Ca5MgGe2O2 (Imm2)

This crystal was modelled from Ca3SiO (Imma) by replacing Si by Ge, then replacing 16.7% of the Ca by Mg in an ordered pattern.

How was it computed?
Structure relaxed by r2SCAN in our DFT code. Relaxed separately: the hybrid HISS (our DFT code), the machine-learned potential MACE-MPA-0 and the hybrid HSE06 (our DFT code).

Computing times, on virtual CPUs of a shared AMD EPYC server
Method | k-points | One run
r2SCAN (our DFT code) | 6×6×6 | 1.7 min on 1 CPU
TPSS (VASP) | 6×6×6 | not given
HSE06 (our DFT code) | 6×6×6 | 1.9 min on 6 CPUs
HISS (our DFT code) | 6×6×6 | 92 s on 6 CPUs
MACE-MPA-0 | n/a | under 1 s on 1 CPU
One run is the wall time to compute the 10-atom cell from scratch, at fixed geometry with those k-points, plus any analysis of its bands, orbitals and charges, which differs between methods.

HISS is a doubly range-separated hybrid on PBE, with exact exchange only at middle range.

Where are the atoms?
The crystal is orthorhombic (Imm2). Its primitive cell in extended XYZ format, in Å:
10
Lattice="3.3049 -4.4919 3.3393 -3.3049 4.4919 3.3393 -3.3049 -4.4919 -3.3393" pbc="T T T"
O 0 -0.12 0.001
O 0 -4.372 0.001
Ge 0 -2.246 3.218
Ge -3.305 -2.246 0.006
Mg 0 -2.246 0.415
Ca -3.305 -2.246 3.019
Ca -1.653 -4.696 1.675
Ca -1.653 0.205 1.675
Ca -1.652 -4.287 -1.665
Ca 1.653 -4.696 1.675

Mg has 1 Ge at 2.80 and 2 O at 2.17 Å.

What does the calculation predict?
Band gap (eV): r2SCAN gives 0.00, HISS gives 0.34
Formation energy (eV/atom): r2SCAN gives −1.638, MACE-MPA-0 gives −1.538, HSE06 gives −1.506
Volume per atom (Å³): r2SCAN gives 19.83, HISS gives 19.84, MACE-MPA-0 gives 20.74, HSE06 gives 19.98
Harmonic-mean electron mass (m_e): HISS gives 0.114
Harmonic-mean hole mass (m_e): HISS gives 0.14

It has no band gap in r2SCAN.

What is known of its stability?
At 0 K, r2SCAN finds it unstable, with imaginary vibration at the zone centre (down to 64i cm⁻¹).